Relaxed structures: AgAlTe2

Superlattices of AgAlTe2 and AgGaTe2 were built with (0001) interfaces. Each has n planes of Al and then n of Ga, and n was varied. Indices refer to the conventional cell of the ordered crystal (P3m1). Each stands free: its atoms and lattice relaxed, so the two kinds of layer share one in-plane lattice. The two pure crystals are given unstrained, in the same structure.

Ag2AlGaTe4 (P3m1), 2 + 2 superlattice, relaxed in PBEsol (GPAW):
{"group": "P3m1", "cell": {"a": 4.409, "c": 28.843}, "sites": [["Ag", "1b", "1/3", "2/3", 0.2465], ["Ag", "1b", "1/3", "2/3", 0.4953], ["Ag", "1b", "1/3", "2/3", 0.7466], ["Ag", "1b", "1/3", "2/3", 0.9978], ["Al", "1a", 0, 0, 0.6302], ["Al", "1a", 0, 0, 0.8808], ["Ga", "1a", 0, 0, 0.1304], ["Ga", "1a", 0, 0, 0.3796], ["Te", "1a", 0, 0, 0.2192], ["Te", "1a", 0, 0, 0.4685], ["Te", "1a", 0, 0, 0.718], ["Te", "1a", 0, 0, 0.9686], ["Te", "1b", "1/3", "2/3", 0.0931], ["Te", "1b", "1/3", "2/3", 0.3423], ["Te", "1b", "1/3", "2/3", 0.5921], ["Te", "1b", "1/3", "2/3", 0.8428]]}

AgGaTe2 (P3m1), relaxed in PBEsol (GPAW):
{"group": "P3m1", "cell": {"a": 4.414, "c": 7.191}, "sites": [["Ag", "1c", "2/3", "1/3", 0.9855], ["Ga", "1a", 0, 0, 0.5201], ["Te", "1a", 0, 0, 0.8762], ["Te", "1c", "2/3", "1/3", 0.37]]}
